Ta2NbCo9 (P-3m1)

The starting structure is that of TaCo3 (Pm-3m), with 1/3 of the Ta replaced by Nb in one ordered arrangement.

We optimised the atoms and lattice with plane-wave PBE in GPAW, keeping the symmetry. For comparison we relaxed it with the machine-learned potential PET-OMat-S.

Computing times, on virtual CPUs of a shared server
Method | k-points | One run
PBE (GPAW) | 8×8×5 | 97 s on 8 CPUs
PET-OMat-S | n/a | under 1 s on 1 CPU
One run is the wall time to compute the 12-atom cell from scratch, at fixed geometry with those k-points, plus any analysis of its bands, orbitals and charges, which differs between methods.

The density of states is a broadened average over interpolated bands, and can be 20% or more from the value at the Fermi level itself. The properties listed below are for a state with no moment on Co.

Property | PBE | PET-OMat-S
Formation energy (eV/atom) | −0.216 | −0.211
Volume per atom (Å³) | 12.04 | 12.04
Bulk modulus (GPa) | n/a | 217
Density of states within 0.4 eV of E_F (states/eV per atom) | 1.08 | n/a

It has no band gap in PBE, and the states at the Fermi level are mainly Co d.

At 0 K, PET-OMat-S finds no imaginary vibration in a supercell of 48 atoms.

The crystal is trigonal (P-3m1). Its primitive cell in POSCAR format:
Ta2NbCo9
1.0
5.1449 0 0
-2.5724 4.4556 0
0 0 6.3026
Co Nb Ta
9 1 2
Direct
0 0.5 0
0.5 0.5 0
0.1665 0.333 0.3329
0.667 0.8335 0.3329
0.1665 0.8335 0.3329
0.8335 0.667 0.6671
0.333 0.1665 0.6671
0.8335 0.1665 0.6671
0.5 0 0
0 0 0
0.6667 0.3333 0.3332
0.3333 0.6667 0.6668